Relaxed structures: Hf2TaTiO8

In Hf2TaTiO8, a fraction x of the Hf atoms was replaced by Zr. Every composition used one cell of 12 atoms with 2 of these sites, and the atoms and the lattice relaxed.

Hf2TaTiO8 (C222), spin-polarized, relaxed in HSE06 (VASP) (doubtful: the run may have ended in a false, metastable or unconverged electronic or spin state):
{"group": "C222", "cell": {"a": 5.543, "b": 10.258, "c": 5.607}, "sites": [["Hf", "4k", 0.25, 0.25, 0.7438], ["O", "4g", 0, 0.199, 0], ["O", "4h", 0, 0.301, 0.5], ["O", "8l", 0.2436, 0.044, 0.7593], ["Ta", "2a", 0, 0, 0], ["Ti", "2c", 0, 0.5, 0.5]]}

HfZrTaTiO8 (P2), spin-polarized, relaxed in PBEsol (VASP):
{"group": "P2", "cell": {"a": 5.576, "b": 5.574, "c": 5.795, "beta": 118.75}, "sites": [["Hf", "1b", 0, 0.744, 0.5], ["O", "2e", 0.1987, 0.9984, 0.3986], ["O", "2e", 0.2066, 0.7518, 0.9194], ["O", "2e", 0.2856, 0.2476, 0.077], ["O", "2e", 0.3007, 0.5015, 0.6038], ["Ta", "1a", 0, 0.9996, 0], ["Ti", "1c", 0.5, 0.5004, 0], ["Zr", "1d", 0.5, 0.2577, 0.5]]}

Zr2TaTiO8 (C222), spin-polarized, relaxed in PBEsol (VASP):
{"group": "C222", "cell": {"a": 5.585, "b": 10.213, "c": 5.582}, "sites": [["O", "4g", 0, 0.198, 0], ["O", "4h", 0, 0.3035, 0.5], ["O", "8l", 0.2469, 0.0386, 0.7521], ["Ta", "2a", 0, 0, 0], ["Ti", "2c", 0, 0.5, 0.5], ["Zr", "4k", 0.25, 0.25, 0.7431]]}

Zr2TaTiO8 (C222), spin-polarized, relaxed in HSE06 (VASP) (doubtful: the run may have ended in a false, metastable or unconverged electronic or spin state):
{"group": "C222", "cell": {"a": 5.565, "b": 10.355, "c": 5.626}, "sites": [["O", "4g", 0, 0.197, 0], ["O", "4h", 0, 0.3035, 0.5], ["O", "8l", 0.2432, 0.0427, 0.7595], ["Ta", "2a", 0, 0, 0], ["Ti", "2c", 0, 0.5, 0.5], ["Zr", "4k", 0.25, 0.25, 0.744]]}
